Crystal record: NdBiTe (P4/nmm)

This crystal was modelled from LaBiTe (P4/nmm) by replacing La by Nd.

We optimised the atoms and lattice with plane-wave PBEsol in VASP, keeping the symmetry. We then ran PBEsol+U+SOC (VASP; U = 6 eV on Nd f) on the result.

Computing times, on virtual CPUs of a shared Intel Xeon server
Method | k-points | One run
PBEsol (VASP) | 8×8×4 | 5.7 min on 4 CPUs
PBEsol+U+SOC (VASP) | 8×8×4 | 36 min on 4 CPUs
r2SCAN (VASP) | 8×8×4 | 6.8 min on 16 CPUs
One run is the wall time to compute the 6-atom cell from scratch, at fixed geometry with those k-points, plus any analysis of its bands, orbitals and charges, which differs between methods.

PBEsol: Without U the 4f levels lie too near the Fermi level. PBEsol+U+SOC: An open 4f shell can settle in one of several states; the spins' axis needn't be the easy one; the orbital moments and any gap depend on which of an open shell's states the run finds, which needn't be the lowest. The spins were started parallel, and another order may lie lower. A review of the runs doubts the volume per atom and formation energy from PBEsol (VASP), as the run may have ended in a false, metastable or unconverged electronic or spin state.

The crystal is tetragonal (P4/nmm). Its primitive cell in extended XYZ format, in Å:
6
Lattice="4.4149 0 0 0 4.4149 0 0 0 9.1493" pbc="T T T"
Te 2.207 0 5.846
Te 0 2.207 3.303
Nd 2.207 0 2.663
Nd 0 2.207 6.486
Bi 0 0 0
Bi 2.207 2.207 0

Formation energy (eV/atom): PBEsol gives −1.016
Spin moment per atom (μB): PBEsol gives 1.03, PBEsol+U+SOC gives 0.99
Volume per atom (Å³): PBEsol gives 29.72

It has no band gap in PBEsol, and the states at the Fermi level are mainly Nd f. r2SCAN in the program VASP disagrees on the formation energy, giving −1.327 eV/atom. The machine-learned potential PET-OMat-S disagrees on the volume per atom, giving 31.97 Å³. r2SCAN-L in the program VASP has no result, as it failed a test of convergence. The hybrid HSE06 in the program VASP has no result, as it failed a test of convergence.

The measured lattice constant a is 4.4245 Å at 300 K (Mishra et al., 2024), while PBEsol gives 4.415 Å. The measured lattice constant c is 9.3775 Å at 300 K (Mishra et al., 2024), while PBEsol gives 9.149 Å. The measured volume per atom is 30.6 Å³ at 300 K (Mishra et al., 2024), while PBEsol gives 29.72 Å³.

At 0 K, the machine-learned potential PET-OMat-S finds no imaginary vibration in a supercell of 24 atoms.